Relaxed structures: Bi2O3

The amount of Pd in Bi2O3 was varied, by putting it in place of one Bi atom (5-fold site) in cells of 40 and 20 atoms. In each cell the atoms and the lattice relaxed.

Bi2O3 (P31c), relaxed in r2SCAN+D3(BJ)-ATM (our DFT code):
{"group": "P31c", "cell": {"a": 7.746, "c": 6.039}, "sites": [["Bi", "2b", "1/3", "2/3", 0.0007], ["Bi", "6c", 0.1472, 0.8029, 0.5064], ["O", "6c", 0.0786, 0.5825, 0.2037], ["O", "6c", 0.1173, 0.25, 0.8874]]}

Bi2O3 (P31c), relaxed in MS1 (VASP):
{"group": "P31c", "cell": {"a": 7.841, "c": 6.109}, "sites": [["Bi", "2b", "1/3", "2/3", 0.004], ["Bi", "6c", 0.1425, 0.8012, 0.5073], ["O", "6c", 0.0797, 0.5881, 0.2037], ["O", "6c", 0.1156, 0.2506, 0.8854]]}

Pd substituting for Bi (5-fold site) in Bi2O3 (P31c), 6.25% Pd, spin-polarized, relaxed in r2SCAN (our DFT code):
40
Lattice="7.6673 0.0563 0.0086 -3.7846 6.8044 -0.05 0.0135 -0.0824 12.1665" pbc="T T T"
Bi 4.049 4.567 0.004
Bi 5.627 1.039 0.088
Bi 0.165 4.652 0.113
O 1.33 3.281 1.193
O -1.603 4.225 1.277
O 0.71 6.243 1.408
O 1.415 0.801 2.261
O 6.254 1.242 2.323
O 3.593 5.197 2.391
Bi 3.919 2.251 3.016
Bi -2.076 5.568 3.048
Bi 0.272 2.405 3.083
Pd 1.938 6.16 3.148
O 4.239 0.4 4.098
O 2.292 2.594 4.348
O 5.142 3.407 4.313
O 2.531 5.868 5.072
O -0.036 1.556 5.348
O -2.245 5.901 5.512
Bi 5.617 0.887 6.044
Bi -0.006 4.404 6.022
Bi 4.111 4.407 6.073
Bi 1.893 1.264 6.17
O -1.637 3.804 7.243
O 0.502 6.123 7.168
O 1.254 3.216 7.308
O 6.251 0.871 8.35
O 3.781 5.096 8.453
O 1.478 0.746 8.559
Bi 0.128 2.276 9.136
Bi 1.762 5.823 9.103
Bi 3.811 2.289 9.152
Bi -1.953 5.432 9.175
O 4.176 0.555 10.334
O 2.18 2.845 10.405
O 5.126 3.444 10.37
O -0.082 1.618 11.446
O -2.349 5.949 11.35
O 2.478 5.885 11.421
Bi 1.879 1.308 12.14

Pd substituting for Bi (5-fold site) in Bi2O3 (P31c), 6.25% Pd, spin-polarized, relaxed in PBEsol (our DFT code):
40
Lattice="7.5525 0.0427 0.0021 -3.7395 6.7285 -0.04 0.0033 -0.0702 12.0083" pbc="T T T"
Bi 3.945 4.459 0.044
Bi 5.516 1.051 0.069
Bi 0.132 4.562 0.06
O 1.379 3.273 1.181
O -1.577 4.027 1.28
O 0.627 6.175 1.393
O 1.447 0.823 2.261
O 6.138 1.199 2.303
O 3.531 5.105 2.374
Bi 3.85 2.236 2.928
Bi 0.251 2.434 3.042
Bi -1.977 5.506 3.028
Pd 1.859 6.054 3.11
O 4.108 0.355 4.032
O 2.278 2.675 4.318
O 5.13 3.332 4.258
O 2.426 5.78 5.036
O -0.046 1.593 5.306
O -2.226 5.83 5.396
Bi -0.016 4.366 5.913
Bi 5.494 0.931 5.971
Bi 3.967 4.319 5.965
Bi 1.898 1.246 6.109
O 0.377 6.108 7.099
O 1.323 3.263 7.223
O -1.614 3.727 7.192
O 6.104 0.874 8.259
O 3.699 4.999 8.321
O 1.452 0.761 8.408
Bi 0.092 2.31 9.018
Bi 3.753 2.26 8.982
Bi 1.69 5.701 8.993
Bi -1.902 5.362 9.052
O 4.02 0.515 10.217
O 5.109 3.362 10.23
O 2.148 2.884 10.267
O -0.079 1.636 11.283
O 2.404 5.81 11.267
O -2.286 5.861 11.272
Bi 1.899 1.285 11.979

Pd substituting for Bi (5-fold site) in Bi2O3 (P31c), 6.25% Pd, spin-polarized, relaxed in r2SCAN+D3(BJ)-ATM (our DFT code):
40
Lattice="7.6152 0.0534 0.0083 -3.7611 6.751 -0.0446 0.0131 -0.073 12.0676" pbc="T T T"
Bi 4.003 4.506 0.019
Bi 5.583 1.048 0.087
Bi 0.152 4.601 0.088
O 1.349 3.272 1.186
O -1.589 4.132 1.268
O 0.668 6.192 1.399
O 1.418 0.805 2.256
O 6.211 1.217 2.305
O 3.574 5.143 2.382
Bi 3.883 2.243 2.971
Bi -2.03 5.52 3.033
Bi 0.262 2.414 3.058
Pd 1.903 6.094 3.13
O 4.178 0.389 4.066
O 2.278 2.629 4.312
O 5.128 3.366 4.275
O 2.494 5.822 5.06
O -0.032 1.562 5.32
O -2.24 5.855 5.463
Bi 5.572 0.915 6.006
Bi -0.003 4.386 5.959
Bi 4.054 4.361 6.024
Bi 1.901 1.258 6.128
O 0.451 6.105 7.126
O -1.615 3.755 7.194
O 1.284 3.233 7.251
O 6.198 0.869 8.295
O 3.759 5.053 8.38
O 1.463 0.755 8.471
Bi 1.738 5.755 9.038
Bi 0.117 2.29 9.063
Bi 3.791 2.27 9.055
Bi -1.92 5.394 9.099
O 4.109 0.533 10.249
O 2.176 2.854 10.318
O 5.12 3.396 10.283
O 2.456 5.848 11.333
O -2.328 5.899 11.28
O -0.071 1.624 11.357
Bi 1.893 1.295 12.044

Pd substituting for Bi (5-fold site) in Bi2O3 (P31c), 6.25% Pd, spin-polarized, relaxed in MS1 (VASP):
40
Lattice="7.6951 0.0576 0.0042 -3.7976 6.8556 -0.0511 0.0066 -0.0884 12.2062" pbc="T T T"
Bi 4.071 4.612 0.019
Bi 5.639 1.034 0.082
Bi 0.168 4.681 0.116
O 1.348 3.305 1.202
O -1.605 4.25 1.291
O 0.735 6.293 1.407
O 1.437 0.807 2.259
O 6.266 1.262 2.35
O 3.589 5.249 2.372
Bi 3.945 2.252 3.02
Bi 0.29 2.418 3.11
Bi -2.095 5.602 3.065
Pd 1.94 6.209 3.144
O 4.254 0.384 4.098
O 5.163 3.458 4.308
O 2.309 2.609 4.368
O 2.539 5.911 5.07
O -0.048 1.583 5.373
O -2.243 5.948 5.515
Bi -0.016 4.421 6.044
Bi 5.622 0.877 6.064
Bi 4.113 4.448 6.078
Bi 1.895 1.269 6.206
O 0.497 6.166 7.181
O 1.267 3.242 7.339
O -1.659 3.844 7.283
O 6.253 0.881 8.363
O 3.767 5.116 8.459
O 1.483 0.735 8.561
Bi 1.753 5.871 9.129
Bi 0.139 2.285 9.174
Bi 3.821 2.309 9.178
Bi -1.977 5.447 9.2
O 4.194 0.571 10.384
O 2.16 2.858 10.423
O 5.14 3.484 10.395
O 2.48 5.911 11.442
O -2.337 5.991 11.403
O -0.098 1.628 11.474
Bi 1.879 1.313 12.187

Pd substituting for Bi (5-fold site) in Bi2O3 (P31c), 12.5% Pd, spin-polarized, relaxed in r2SCAN (our DFT code):
20
Lattice="-0.0007 0.0889 -6.035 3.6695 -6.8811 0.0983 -3.8385 -6.9777 0.0977" pbc="T T T"
Bi 1.629 -5.901 -5.938
Bi -1.991 -5.534 -5.908
Bi -0.006 -9.189 -5.827
O -1.742 -9.675 -4.673
O 1.117 -10.542 -4.645
O 0.632 -7.561 -4.603
O 2.243 -5.655 -3.724
O -0.287 -1.623 -3.558
O -2.449 -6.073 -3.544
Bi -0.06 -4.569 -2.955
Bi -0.027 -11.344 -2.784
Bi -2.129 -8.123 -2.833
Pd 1.731 -7.527 -2.787
O 0.212 -6.468 -1.937
O 1.229 -3.48 -1.66
O -1.616 -4.148 -1.555
O 2.274 -7.811 -0.864
O -2.385 -7.816 -0.563
O -0.258 -12.226 -0.543
Bi 0.185 -2.397 0.014

Pd substituting for Bi (5-fold site) in Bi2O3 (P31c), 12.5% Pd, spin-polarized, relaxed in PBEsol (our DFT code):
20
Lattice="0.0073 0.0812 -5.9635 3.6259 -6.8164 0.0845 -3.7683 -6.8989 0.094" pbc="T T T"
Bi -0.011 -9.113 -5.809
Bi -1.894 -5.493 -5.825
O 1.208 -10.395 -4.607
O -1.683 -9.667 -4.565
O 0.576 -7.464 -4.552
O 2.193 -5.613 -3.664
O -2.374 -5.989 -3.541
O -0.301 -1.641 -3.539
Bi -0.036 -4.503 -2.974
Bi -0.001 -11.173 -2.771
Bi -2.046 -8.055 -2.801
Pd 1.681 -7.487 -2.771
O 0.177 -6.433 -1.92
O 1.282 -3.438 -1.657
O -1.562 -4.029 -1.538
O 2.232 -7.758 -0.86
O -0.218 -12.074 -0.557
O -2.296 -7.756 -0.506
Bi 0.122 -2.408 0.029
Bi 1.595 -5.896 0.075

Pd substituting for Bi (5-fold site) in Bi2O3 (P31c), 12.5% Pd, spin-polarized, relaxed in r2SCAN+D3(BJ)-ATM (our DFT code):
20
Lattice="-0.0024 0.077 -5.9891 3.6472 -6.8226 0.086 -3.8155 -6.9186 0.083" pbc="T T T"
Bi 1.619 -5.837 -5.901
Bi -1.956 -5.503 -5.87
Bi -0.017 -9.118 -5.822
O 1.143 -10.436 -4.636
O -1.724 -9.645 -4.641
O 0.585 -7.495 -4.575
O 2.227 -5.622 -3.696
O -2.434 -6.023 -3.544
O -0.287 -1.631 -3.54
Bi -0.058 -4.525 -2.964
Bi -0.027 -11.225 -2.791
Bi -2.099 -8.069 -2.826
Pd 1.699 -7.489 -2.777
O 0.184 -6.43 -1.93
O 1.239 -3.461 -1.66
O -1.606 -4.082 -1.567
O 2.258 -7.75 -0.854
O -0.244 -12.113 -0.557
O -2.367 -7.76 -0.552
Bi 0.158 -2.394 0.024

Pd substituting for Bi (5-fold site) in Bi2O3 (P31c), 12.5% Pd, spin-polarized, relaxed in MS1 (VASP):
20
Lattice="0.0131 0.1014 -6.051 3.681 -6.9338 0.1037 -3.8531 -7.0324 0.1204" pbc="T T T"
Bi 1.636 -5.95 -5.95
Bi -1.982 -5.567 -5.884
Bi -0.004 -9.259 -5.812
O 1.145 -10.605 -4.621
O -1.74 -9.731 -4.635
O 0.655 -7.602 -4.609
O 2.242 -5.686 -3.713
O -2.448 -6.123 -3.568
O -0.306 -1.625 -3.6
Bi -0.045 -4.612 -2.958
Bi -2.155 -8.2 -2.818
Pd 1.738 -7.577 -2.799
Bi 0 -11.432 -2.749
O 0.23 -6.524 -1.936
O 1.241 -3.466 -1.679
O -1.622 -4.188 -1.552
O 2.288 -7.875 -0.875
O -0.267 -12.311 -0.517
O -2.368 -7.871 -0.518
Bi 0.176 -2.401 0.021
